MoRu4Co (R3)

The starting structure is that of Ru (P6_3/mmc), with 1/6 of the Ru replaced by Co and 1/6 of the Ru replaced by Mo in one ordered arrangement.

Structure relaxed by r2SCAN in a DFT program. Relaxed separately: the hybrid HSE06, PBEsol and the machine-learned potential PET-OMat-S.

Computing times, on virtual CPUs of a shared Intel Xeon server
Method | k-points | One run
r2SCAN | 10×10×10 | 3.7 min on 1 CPU
PBEsol | 10×10×10 | 2.9 min on 1 CPU
r2SCAN+rVV10 | 10×10×10 | 2.6 min on 1 CPU
HSE06 | 8×8×8 | 2.8 min on 8 CPUs
PET-OMat-S | n/a | under 1 s on 1 CPU
One run is the wall time to compute the 6-atom cell from scratch, at fixed geometry with those k-points, plus any analysis of its bands, orbitals and charges, which differs between methods.

The properties listed below are for a state with no moment on Co. HSE06 tends to make a metal's bands too wide and its moments too large, so a GGA is often nearer to measurement. The density of states is a broadened average over interpolated bands, and can be 20% or more from the value at the Fermi level itself.

Trigonal, R3 (No. 146, hexagonal axes), with a = 4.660 Å, c = 12.737 Å
Co 3a (0, 0, 0.9191)
Mo 3a (0, 0, 0.2525)
Ru 9b (0.3340, 0.3296, 0.0828), 3a (0, 0, 0.5799)

At 0 K, r2SCAN finds no imaginary vibration at the zone centre. In r2SCAN it is unstable against its elements.

Property | r2SCAN | HSE06 | PBEsol | PET-OMat-S
Formation energy (eV/atom) | 0.084 | 0.205 | 0.023 | 0.022
Volume per atom (Å³) | 13.31 | 13.07 | 13.14 | 13.53
Bulk modulus (GPa) | n/a | 303 | 321 | 275
Density of states at E_F (states/eV per atom) | 1.17 | 0.89 | 1.19 | n/a
Shear modulus (GPa) | n/a | 142 | 166 | 140
Debye temperature from elasticity (K) | n/a | 489 | 528 | 487
Highest phonon at Γ (cm⁻¹) | 243 | 238 | 251 | 230

It has no band gap in r2SCAN, and the states at the Fermi level are mainly Ru d and Co d. It has none in HSE06 either.